Relaxed structures: PbS2

The amount of In in strained PbS2 was varied, by putting it in place of one Pb atom in cells of 24 and 12 atoms. In each cell the atoms and the lattice normal to the strained plane relaxed.

PbS2 (Ibam), under +1% of biaxial strain in the (100) plane, relaxed in PBEsol (VASP):
{"group": "Ibam", "cell": {"a": 5.995, "b": 6.131, "c": 7.536}, "sites": [["Pb", "4a", 0, 0, 0.25], ["S", "8j", 0.1214, 0.3791, 0]]}

PbS2 (Ibam), under +1% of biaxial strain in the (100) plane, relaxed in PBE (CP2K):
{"group": "Ibam", "cell": {"a": 6.131, "b": 6.269, "c": 7.536}, "sites": [["Pb", "4a", 0, 0, 0.25], ["S", "8j", 0.1193, 0.3813, 0.5]]}

In substituting for Pb in PbS2 (Ibam), under +1% of biaxial strain in the (100) plane, 12.5% In, relaxed in PBEsol (VASP):
{"group": "F222", "cell": {"a": 11.908, "b": 12.261, "c": 15.072}, "sites": [["In", "4b", 0, 0, 0.5], ["Pb", "4a", 0, 0, 0], ["Pb", "4c", 0.25, 0.25, 0.25], ["Pb", "4d", 0.25, 0.25, 0.75], ["Pb", "8g", 0, 0, 0.2525], ["Pb", "8h", 0.25, 0.25, 0.5002], ["S", "16k", 0.0591, 0.1891, 0.6241], ["S", "16k", 0.0614, 0.1889, 0.1253], ["S", "16k", 0.1864, 0.0587, 0.3772], ["S", "16k", 0.1903, 0.0605, 0.8751]]}

In substituting for Pb in PbS2 (Ibam), under +1% of biaxial strain in the (100) plane, 12.5% In, relaxed in PBE (CP2K):
{"group": "F222", "cell": {"a": 12.261, "b": 12.483, "c": 15.072}, "sites": [["In", "4a", 0, 0, 0], ["Pb", "4b", 0, 0, 0.5], ["Pb", "4c", 0.25, 0.25, 0.25], ["Pb", "4d", 0.25, 0.25, 0.75], ["Pb", "8g", 0, 0, 0.2466], ["Pb", "8h", 0.25, 0.25, 0.0001], ["S", "16k", 0.059, 0.1904, 0.1244], ["S", "16k", 0.06, 0.1906, 0.6254], ["S", "16k", 0.1892, 0.0586, 0.8761], ["S", "16k", 0.191, 0.0595, 0.3748]]}

In substituting for Pb in PbS2 (Ibam), under +1% of biaxial strain in the (100) plane, 25% In, relaxed in PBEsol (VASP):
{"group": "P222", "cell": {"a": 5.902, "b": 6.131, "c": 7.536}, "sites": [["In", "1d", 0, 0, 0.5], ["Pb", "1a", 0, 0, 0], ["Pb", "1e", 0.5, 0.5, 0], ["Pb", "1h", 0.5, 0.5, 0.5], ["S", "4u", 0.1188, 0.3758, 0.7487], ["S", "4u", 0.3732, 0.1163, 0.2553]]}
